Relaxed structures: Mg2Zn3O5

One point defect at a time was put into Mg2Zn3O5: Mg-on-Zn antisite (site 2 of 2); O interstitial. The perfect cell has 30 atoms. Its lattice was held, and the atoms relaxed.

A neutral Mg-on-Zn antisite (site 2 of 2) in Mg2Zn3O5 (Imm2), 30-atom cell, relaxed in PBEsol (VASP):
30
Lattice="-3.2327 0 4.56 6.4655 0 4.56 -1.6164 8.0432 2.28" pbc="T T T"
O -0.002 0 1.146
Zn -1.616 0 2.295
Zn 1.614 0 2.294
O -1.617 1.617 3.424
O 1.617 1.618 3.424
O -1.617 4.804 3.418
O 1.617 4.805 3.417
Mg 0 4.837 4.536
Mg 3.231 4.826 4.542
Zn -0.003 1.608 4.571
Zn 3.243 1.612 4.567
O 0.009 0 5.72
O 3.227 0 5.715
O -3.233 3.239 5.698
O 0.001 3.238 5.697
O 3.232 3.232 5.702
O -3.234 6.426 5.704
O 0 6.425 5.704
O 3.233 6.426 5.691
Mg -1.616 3.206 6.816
Mg 1.615 3.217 6.822
Mg 4.85 3.205 6.817
Zn 1.626 6.431 6.847
Zn 4.842 6.423 6.846
Mg 1.619 0 6.86
Zn -1.619 6.435 6.851
O 1.616 1.617 7.971
O 1.615 4.812 7.982
Zn 3.226 1.62 9.126
Mg 3.233 4.838 9.098

A neutral O interstitial in Mg2Zn3O5 (Imm2), 30-atom cell, relaxed in PBEsol (VASP):
31
Lattice="-3.2327 0 4.56 6.4655 0 4.56 -1.6164 8.0432 2.28" pbc="T T T"
O 0.018 0.006 1.149
Zn 1.661 0.004 2.243
Mg -1.594 3.224 2.298
O -1.653 1.557 3.347
O 1.697 1.612 3.377
O -1.671 4.864 3.398
O 1.556 4.811 3.478
Zn 0.043 1.305 4.337
Mg 3.214 4.815 4.538
Mg -0.062 4.907 4.537
Zn -3.172 1.631 4.612
Zn 3.272 1.603 4.58
Mg -3.219 4.87 4.595
O -0.531 2.991 5.129
O 3.278 3.22 5.702
O -3.261 3.257 5.723
O 3.206 6.41 5.696
O -3.224 6.451 5.737
O -0.026 6.498 5.698
O 0.185 3.77 6.204
Mg -1.649 3.233 6.849
Zn 1.588 6.394 6.833
Zn 4.821 6.453 6.823
Zn -1.603 6.37 6.865
Mg 1.836 3.209 6.989
O 1.666 1.579 8.02
O -1.565 7.995 7.989
O 1.603 8.019 7.963
O 1.649 4.849 8.057
Zn 3.217 7.99 9.076
Zn 0.033 8.029 9.155
